Trigonal La3Au3Bi2SbH3 from first principles

La3Au3Bi2SbH3 was derived from LaAuAsH (P3m1) by replacing 33.3% of the As by Sb in an ordered pattern, then replacing As by Bi.

HSE06: hybrid DFT (our DFT code), gave the structure
r2SCAN: meta-GGA DFT (our DFT code), relaxed for itself
PET-OMAD-S: machine-learned potential, relaxed for itself

Computing times, on virtual CPUs of a shared AMD EPYC server
Method | k-points | One run
HSE06 (our DFT code) | 4×4×4 | 56 s on 4 CPUs
r2SCAN (our DFT code) | 4×4×4 | 45 s on 1 CPU
revTPSS (VASP) | 4×4×4 | not given
r2SCAN0 (VASP) | 2×2×2 | not given
PET-OMAD-S | n/a | under 1 s on 1 CPU
One run is the wall time to compute the 12-atom cell from scratch, at fixed geometry with those k-points, plus any analysis of its bands, orbitals and charges, which differs between methods.

Spin-orbit coupling is left out of the properties listed below, though the crystal holds Bi and Sb.

Property | HSE06 | r2SCAN | PET-OMAD-S
Band gap (eV) | 0.52 | 0.47 | n/a
Formation energy (eV/atom) | −0.761 | −0.758 | −0.676
Volume per atom (Å³) | 21.61 | 21.85 | 20.94
Bulk modulus (GPa) | n/a | n/a | 65
Harmonic-mean electron mass (m_e) | n/a | 0.658 | n/a
Harmonic-mean hole mass (m_e) | n/a | 0.14 | n/a

In HSE06 the gap is indirect. r2SCAN0 typically makes a semiconductor's gap 0.7 eV too wide. The hybrid r2SCAN0 in the program VASP disagrees on the band gap, giving 1.31 eV. VdW-DF2 in the program VASP disagrees on the volume per atom, giving 24.63 Å³.

At 0 K, HSE06 finds no imaginary vibration at the zone centre, though vdW-DF2 in the program VASP finds a vibration that is very soft or unstable.

The crystal is trigonal, R3 (No. 146, hexagonal axes), with a = 8.000 Å, c = 14.035 Å. Its sites are H 9b (0.3322, 0.3303, 0.0177); Sb 3a (0, 0, 0.5370); Bi 3a (0, 0, 0.8675), 3a (0, 0, 0.2040); La 9b (0.3378, 0.0078, 0.0140); Au 9b (0.3305, 0.3442, 0.1412).